Relaxed structures: Ga5PAs4

In Ga5PAs4, one As atom in 20 (site 1 of 4) was replaced by Si, Ge or Se. All runs used one cell of 50 atoms, in which the atoms and the lattice relaxed.

Ga5PAs4 (Cm), relaxed in r2SCAN+D3(BJ)-ATM:
{"group": "Cm", "cell": {"a": 13.134, "b": 3.96, "c": 9.699, "beta": 119.48}, "sites": [["As", "2a", 0.0016, 0, 0.7542], ["As", "2a", 0.1989, 0, 0.546], ["As", "2a", 0.3014, 0.5, 0.9518], ["As", "2a", 0.3986, 0, 0.3486], ["Ga", "2a", 0.0045, 0, 0.008], ["Ga", "2a", 0.0987, 0.5, 0.3924], ["Ga", "2a", 0.2011, 0, 0.7989], ["Ga", "2a", 0.2945, 0.5, 0.1991], ["Ga", "2a", 0.4011, 0, 0.6016], ["P", "2a", 0.0995, 0.5, 0.1496]]}

Si substituting for As (site 1 of 4) in Ga5PAs4 (Cm), 1 in 20, relaxed in r2SCAN:
50
Lattice="4.7788 0 -8.4672 -8.3891 0 -8.4821 -6.5839 9.9371 -0.0074" pbc="T T T"
Ga -7.21 7.955 -15.256
As -4.807 3.971 -14.867
Ga -4.212 1.987 -13.572
As -1.812 1.987 -13.111
As -8.407 3.984 -13.103
As -8.395 7.952 -13.112
Ga -1.224 0.006 -11.801
Ga -7.817 1.987 -11.819
Ga -1.224 3.969 -11.801
Ga -7.811 5.965 -11.807
As -5.386 1.987 -11.425
As -5.386 5.964 -11.43
As -11.97 7.948 -11.437
As -5.379 9.93 -11.437
Ga -4.729 3.978 -10.157
Ga -11.319 5.96 -10.167
Ga -4.735 7.952 -10.16
Ga -11.313 9.934 -10.164
P -8.985 1.987 -9.753
P -8.986 5.965 -9.751
P -2.394 0.005 -9.745
P -2.394 3.97 -9.745
P -2.402 7.947 -9.743
Ga -8.412 3.977 -8.556
Ga -1.871 1.987 -8.492
Ga -1.833 5.957 -8.539
Ga -8.417 7.955 -8.547
As -6.012 0.009 -8.064
As 0.566 1.987 -8.07
As -6.012 3.966 -8.064
As 0.576 5.961 -8.058
As -6.008 7.951 -8.066
Ga 1.162 0.008 -6.765
Ga -5.345 1.987 -6.772
Ga 1.162 3.967 -6.765
Ga -5.405 5.957 -6.781
As 3.582 0.003 -6.385
Si -2.999 1.987 -6.387
As -2.996 5.962 -6.379
As -9.579 7.95 -6.386
Ga -2.422 0.056 -5.139
Ga -2.422 3.919 -5.139
Ga -8.989 5.959 -5.108
Ga -2.405 7.953 -5.101
As -6.59 5.96 -4.637
As -6.602 9.928 -4.628
Ga -6.006 7.947 -3.332
As -3.574 3.982 -2.962
Ga -2.933 1.987 -1.698
Ga -6.607 9.935 -0.081

Si substituting for As (site 1 of 4) in Ga5PAs4 (Cm), 1 in 20, relaxed in PBEsol:
50
Lattice="4.7716 0 -8.4509 -8.3758 0 -8.4653 -6.5737 9.9195 -0.0072" pbc="T T T"
Ga -7.199 7.941 -15.226
As -4.8 3.964 -14.84
Ga -4.206 1.984 -13.545
As -1.81 1.984 -13.085
As -8.396 3.977 -13.075
As -8.381 7.939 -13.085
Ga -1.222 0.006 -11.776
Ga -7.805 1.984 -11.793
Ga -1.222 3.961 -11.776
Ga -7.799 5.955 -11.781
As -5.379 1.984 -11.401
As -5.377 5.953 -11.406
As -11.951 7.934 -11.414
As -5.37 9.913 -11.415
Ga -4.719 3.97 -10.135
Ga -11.298 5.95 -10.147
Ga -4.724 7.937 -10.139
Ga -11.292 9.917 -10.143
P -2.389 0.006 -9.724
P -8.97 1.984 -9.733
P -2.389 3.961 -9.724
P -8.971 5.955 -9.73
P -2.398 7.932 -9.723
Ga -1.867 1.984 -8.478
Ga -8.399 3.97 -8.542
Ga -1.831 5.946 -8.525
Ga -8.405 7.942 -8.532
As 0.563 1.984 -8.058
As -5.999 7.938 -8.05
As -6.003 0.011 -8.048
As -6.003 3.957 -8.048
As 0.574 5.95 -8.043
Ga 1.16 0.009 -6.751
Ga -5.336 1.984 -6.756
Ga 1.16 3.959 -6.751
Ga -5.397 5.946 -6.768
As 3.576 0.004 -6.375
Si -2.994 1.984 -6.378
As -2.99 5.95 -6.367
As -9.564 7.937 -6.374
Ga -2.418 0.057 -5.129
Ga -2.418 3.911 -5.129
Ga -8.975 5.947 -5.099
Ga -2.402 7.94 -5.092
As -6.579 5.949 -4.627
As -6.594 9.91 -4.617
Ga -5.997 7.932 -3.323
As -3.568 3.975 -2.957
Ga -2.925 1.984 -1.694
Ga -6.597 9.917 -0.084

Si substituting for As (site 1 of 4) in Ga5PAs4 (Cm), 1 in 20, relaxed in r2SCAN+D3(BJ)-ATM:
50
Lattice="4.7652 0 -8.4324 -8.3607 0 -8.4447 -6.5629 9.9 -0.0061" pbc="T T T"
Ga -7.184 7.926 -15.19
As -4.79 3.956 -14.804
Ga -4.196 1.98 -13.513
As -1.807 1.98 -13.056
As -8.366 7.923 -13.054
As -8.378 3.969 -13.045
Ga -1.217 0.007 -11.751
Ga -7.789 1.98 -11.766
Ga -1.217 3.953 -11.751
Ga -7.783 5.943 -11.755
As -5.369 1.98 -11.376
As -5.367 5.941 -11.38
As -11.929 7.919 -11.386
As -5.36 9.894 -11.388
Ga -4.712 3.961 -10.112
Ga -11.28 5.939 -10.123
Ga -4.717 7.921 -10.116
Ga -11.275 9.899 -10.118
P -2.385 0.005 -9.702
P -8.954 1.98 -9.71
P -2.385 3.955 -9.702
P -8.956 5.943 -9.707
P -2.393 7.917 -9.701
Ga -1.86 1.98 -8.455
Ga -8.383 3.962 -8.518
Ga -1.826 5.935 -8.503
Ga -8.388 7.925 -8.51
As -5.992 0.009 -8.03
As 0.565 1.98 -8.038
As -5.992 3.951 -8.03
As 0.575 5.938 -8.025
As -5.988 7.922 -8.031
Ga -5.386 5.934 -6.752
Ga 1.16 0.008 -6.737
Ga -5.326 1.98 -6.74
Ga 1.16 3.952 -6.737
As 3.571 0.004 -6.359
Si -2.99 1.98 -6.36
As -2.985 5.939 -6.352
As -9.548 7.921 -6.358
Ga -2.411 0.055 -5.117
Ga -2.411 3.905 -5.117
Ga -8.959 5.936 -5.085
Ga -2.396 7.924 -5.079
As -6.568 5.937 -4.616
As -6.581 9.891 -4.607
Ga -5.986 7.917 -3.317
As -3.562 3.966 -2.95
Ga -2.921 1.98 -1.69
Ga -6.586 9.898 -0.079

Ge substituting for As (site 1 of 4) in Ga5PAs4 (Cm), 1 in 20, relaxed in r2SCAN:
50
Lattice="4.7805 0 -8.4737 -8.3939 0 -8.4896 -6.5872 9.9434 -0.0079" pbc="T T T"
Ga -7.216 7.959 -15.267
As -4.811 3.972 -14.88
Ga -4.218 1.989 -13.583
As -1.818 1.989 -13.118
As -8.406 3.989 -13.111
As -8.4 7.956 -13.124
Ga -1.226 0.002 -11.815
Ga -7.822 1.989 -11.828
Ga -1.226 3.975 -11.815
Ga -7.813 5.971 -11.815
As -5.391 1.989 -11.434
As -5.387 5.969 -11.439
As -11.974 7.952 -11.447
As -5.384 9.934 -11.44
Ga -4.733 3.98 -10.167
Ga -11.326 5.966 -10.173
Ga -4.738 7.955 -10.165
Ga -11.321 9.941 -10.175
P -2.396 0.001 -9.758
P -8.988 1.989 -9.761
P -2.396 3.976 -9.758
P -8.992 5.971 -9.76
P -2.405 7.95 -9.752
Ga -8.42 3.982 -8.565
Ga -8.421 7.96 -8.554
Ga -1.86 1.989 -8.524
Ga -1.834 5.961 -8.546
As -6.019 0.004 -8.075
As 0.57 1.989 -8.077
As -6.019 3.973 -8.075
As 0.576 5.965 -8.063
As -6.012 7.955 -8.071
Ga 1.162 0.007 -6.771
Ga -5.377 1.989 -6.785
Ga 1.162 3.971 -6.771
Ga -5.409 5.961 -6.785
As 3.583 0.005 -6.39
Ge -3 1.989 -6.391
As -2.998 5.972 -6.386
As -9.585 7.948 -6.394
Ga -2.417 0.032 -5.128
Ga -2.417 3.945 -5.128
Ga -8.994 5.959 -5.113
Ga -2.407 7.962 -5.105
As -6.594 5.965 -4.643
As -6.599 9.932 -4.629
Ga -6.006 7.95 -3.333
As -3.577 3.987 -2.958
Ga -2.932 1.989 -1.7
Ga -6.613 9.939 -0.083

Ge substituting for As (site 1 of 4) in Ga5PAs4 (Cm), 1 in 20, relaxed in PBEsol:
50
Lattice="4.7735 0 -8.4578 -8.3809 0 -8.4733 -6.5772 9.9262 -0.0077" pbc="T T T"
Ga -7.205 7.946 -15.238
As -4.804 3.964 -14.854
Ga -4.213 1.985 -13.556
As -1.817 1.985 -13.093
As -8.394 3.982 -13.084
As -8.387 7.942 -13.098
Ga -1.224 0.003 -11.791
Ga -7.811 1.985 -11.803
Ga -1.224 3.968 -11.791
Ga -7.8 5.961 -11.79
As -5.384 1.985 -11.411
As -5.378 5.958 -11.416
As -11.955 7.939 -11.424
As -5.375 9.917 -11.419
Ga -11.305 5.956 -10.152
Ga -11.3 9.924 -10.154
Ga -4.723 3.973 -10.146
Ga -4.728 7.94 -10.145
P -2.391 0.002 -9.739
P -8.974 1.985 -9.742
P -2.391 3.969 -9.739
P -8.978 5.961 -9.74
P -2.401 7.936 -9.732
Ga -8.408 3.975 -8.552
Ga -1.855 1.985 -8.512
Ga -1.832 5.95 -8.533
Ga -8.409 7.946 -8.54
As -6.011 0.005 -8.06
As 0.568 1.985 -8.065
As -6.011 3.965 -8.06
As -6.003 7.942 -8.056
As 0.574 5.955 -8.048
Ga 1.159 0.008 -6.757
Ga -5.369 1.985 -6.769
Ga 1.159 3.963 -6.757
Ga -5.401 5.95 -6.773
As 3.577 0.006 -6.381
Ge -2.995 1.985 -6.382
As -2.993 5.961 -6.374
As -9.57 7.935 -6.382
Ga -2.412 0.031 -5.118
Ga -2.412 3.939 -5.118
Ga -8.981 5.947 -5.104
Ga -2.404 7.95 -5.097
As -6.584 5.955 -4.633
As -6.591 9.914 -4.618
Ga -5.997 7.935 -3.324
As -3.571 3.98 -2.953
Ga -2.923 1.985 -1.697
Ga -6.604 9.922 -0.086

Ge substituting for As (site 1 of 4) in Ga5PAs4 (Cm), 1 in 20, relaxed in r2SCAN+D3(BJ)-ATM:
50
Lattice="4.7667 0 -8.4379 -8.3667 0 -8.452 -6.5667 9.906 -0.0071" pbc="T T T"
Ga -7.191 7.931 -15.201
As -4.795 3.956 -14.816
Ga -4.204 1.981 -13.522
As -1.814 1.981 -13.062
As -8.378 3.974 -13.053
As -8.373 7.926 -13.066
Ga -1.219 0.004 -11.764
Ga -7.796 1.981 -11.775
Ga -1.219 3.959 -11.764
Ga -7.786 5.949 -11.763
As -5.375 1.981 -11.384
As -5.369 5.946 -11.389
As -11.936 7.923 -11.396
As -5.367 9.897 -11.391
Ga -4.717 3.964 -10.121
Ga -11.288 5.945 -10.128
Ga -4.721 7.924 -10.121
Ga -11.283 9.905 -10.128
P -2.388 0.002 -9.715
P -8.959 1.981 -9.718
P -2.388 3.961 -9.715
P -8.963 5.948 -9.717
P -2.397 7.92 -9.709
Ga -1.849 1.981 -8.487
Ga -8.392 3.967 -8.527
Ga -1.827 5.939 -8.51
Ga -8.393 7.93 -8.517
As -6.001 0.005 -8.04
As 0.569 1.981 -8.044
As -6.001 3.958 -8.04
As 0.574 5.943 -8.029
As -5.993 7.926 -8.036
Ga -5.358 1.981 -6.752
Ga -5.391 5.937 -6.756
Ga 1.16 0.007 -6.742
Ga 1.16 3.956 -6.742
As 3.571 0.006 -6.364
Ge -2.993 1.981 -6.364
As -2.989 5.95 -6.358
As -9.556 7.919 -6.365
Ga -2.405 0.031 -5.106
Ga -2.405 3.931 -5.106
Ga -8.966 5.935 -5.091
Ga -2.399 7.933 -5.084
As -6.573 5.943 -4.621
As -6.578 9.895 -4.608
Ga -5.986 7.919 -3.318
As -3.567 3.971 -2.946
Ga -2.92 1.981 -1.692
Ga -6.592 9.902 -0.082

Se substituting for As (site 1 of 4) in Ga5PAs4 (Cm), 1 in 20, relaxed in r2SCAN:
50
Lattice="4.8026 0 -8.5017 -8.4169 0 -8.5086 -6.6097 9.9864 -0.0035" pbc="T T T"
Ga -7.248 7.985 -15.294
As -4.815 3.997 -14.92
Ga -4.227 1.997 -13.631
As -8.409 3.988 -13.151
As -1.816 1.997 -13.132
As -8.43 7.983 -13.147
Ga -7.839 1.997 -11.833
Ga -1.234 4.005 -11.846
Ga -7.838 5.993 -11.841
Ga -7.844 9.976 -11.85
As 1.199 0.004 -11.453
As -5.4 1.997 -11.476
As -5.403 5.992 -11.472
As -12.013 7.989 -11.475
Ga -4.749 0.003 -10.212
Ga -4.749 3.992 -10.212
Ga -11.349 6 -10.203
Ga -4.739 7.981 -10.2
P -9.011 1.997 -9.773
P -2.411 4.005 -9.778
P -9.011 5.99 -9.78
P -2.401 7.991 -9.777
P -9.02 9.976 -9.781
Ga -1.777 1.997 -8.665
Ga -8.442 3.996 -8.577
Ga -1.819 5.999 -8.579
Ga -8.429 7.982 -8.582
As 0.599 1.997 -8.081
As -6.018 4.008 -8.104
As 0.59 5.995 -8.097
As -6.019 7.986 -8.1
As -12.628 9.973 -8.108
Ga -5.531 1.997 -6.817
Ga 1.183 4.006 -6.799
Ga -5.441 5.996 -6.789
Ga -5.427 9.975 -6.802
Se -3.009 1.997 -6.414
As -3.016 5.998 -6.427
As -9.626 7.983 -6.431
As -3.008 9.984 -6.415
Ga -2.39 4.078 -5.065
Ga -9.026 5.99 -5.119
Ga -2.417 7.991 -5.116
Ga -9 9.903 -5.069
As 0.008 0.007 -4.642
As -6.622 5.998 -4.642
Ga -6.031 7.988 -3.336
As -3.604 3.99 -2.951
Ga -2.927 1.997 -1.689
Ga -6.635 9.985 -0.072

Se substituting for As (site 1 of 4) in Ga5PAs4 (Cm), 1 in 20, relaxed in PBEsol:
50
Lattice="4.8003 0 -8.4911 -8.4045 0 -8.4934 -6.6024 9.9602 -0.0011" pbc="T T T"
Ga -7.236 7.964 -15.268
As -4.804 3.988 -14.9
Ga -4.216 1.992 -13.611
As -1.81 1.992 -13.11
As -8.394 3.976 -13.129
As -8.416 7.962 -13.123
Ga -7.826 1.992 -11.809
Ga -1.23 3.994 -11.823
Ga -7.827 5.976 -11.818
Ga -7.832 9.95 -11.824
As -5.39 1.992 -11.459
As -5.394 5.976 -11.454
As -11.997 7.968 -11.455
As 1.2 0.005 -11.437
Ga -4.737 0.003 -10.196
Ga -4.737 3.981 -10.196
Ga -11.329 5.983 -10.185
Ga -4.726 7.961 -10.184
P -8.997 1.992 -9.755
P -2.406 3.995 -9.762
P -8.997 5.973 -9.763
P -2.395 7.971 -9.761
P -9.008 9.949 -9.763
Ga -1.773 1.992 -8.648
Ga -8.429 3.984 -8.563
Ga -1.814 5.984 -8.568
Ga -8.416 7.961 -8.569
As 0.602 1.992 -8.07
As -6.008 3.999 -8.093
As 0.592 5.979 -8.089
As -6.01 7.965 -8.09
As -12.61 9.946 -8.095
Ga -5.519 1.992 -6.802
Ga 1.184 3.997 -6.788
Ga -5.434 5.981 -6.775
Ga -5.418 9.948 -6.789
Se -3.005 1.992 -6.406
As -3.012 5.981 -6.422
As -9.614 7.963 -6.423
As -3.002 9.956 -6.407
Ga -2.387 4.063 -5.059
Ga -9.015 5.977 -5.108
Ga -2.413 7.967 -5.107
Ga -8.989 9.881 -5.06
As 0.01 0.008 -4.636
As -6.614 5.983 -4.631
Ga -6.025 7.969 -3.326
As -3.6 3.979 -2.945
Ga -2.921 1.992 -1.684
Ga -0.024 0 -0.069

Se substituting for As (site 1 of 4) in Ga5PAs4 (Cm), 1 in 20, relaxed in r2SCAN+D3(BJ)-ATM:
50
Lattice="4.7905 0 -8.4707 -8.3912 0 -8.4751 -6.5909 9.9399 -0.0022" pbc="T T T"
Ga -7.224 7.948 -15.235
As -4.799 3.979 -14.864
Ga -4.211 1.988 -13.579
As -1.809 1.988 -13.083
As -8.383 3.969 -13.101
As -8.404 7.945 -13.096
Ga -7.813 1.988 -11.786
Ga -1.228 3.987 -11.8
Ga -7.813 5.964 -11.794
Ga -7.819 9.929 -11.802
As 1.197 0.005 -11.411
As -5.383 1.988 -11.433
As -5.386 5.964 -11.429
As -11.977 7.952 -11.431
Ga -4.732 0.003 -10.172
Ga -4.732 3.973 -10.172
Ga -11.313 5.971 -10.163
Ga -4.722 7.944 -10.16
P -8.983 1.988 -9.735
P -2.403 3.986 -9.74
P -8.984 5.962 -9.742
P -2.393 7.954 -9.74
P -8.994 9.93 -9.743
Ga -1.77 1.988 -8.629
Ga -8.415 3.977 -8.543
Ga -1.812 5.971 -8.546
Ga -8.402 7.945 -8.548
As 0.598 1.988 -8.052
As -6 3.989 -8.074
As 0.589 5.967 -8.068
As -6.002 7.949 -8.07
As -12.591 9.926 -8.076
Ga -5.512 1.988 -6.788
Ga 1.182 3.988 -6.773
Ga -5.424 5.968 -6.762
Ga -5.409 9.928 -6.775
Se -3.001 1.988 -6.39
As -3.007 5.969 -6.405
As -9.598 7.947 -6.407
As -2.998 9.937 -6.391
Ga -8.999 5.963 -5.098
Ga -2.408 7.953 -5.096
Ga -2.382 4.057 -5.046
Ga -8.972 9.858 -5.048
As 0.008 0.007 -4.626
As -6.603 5.97 -4.623
Ga -6.012 7.952 -3.321
As -3.594 3.971 -2.94
Ga -2.917 1.988 -1.681
Ga -6.615 9.939 -0.07
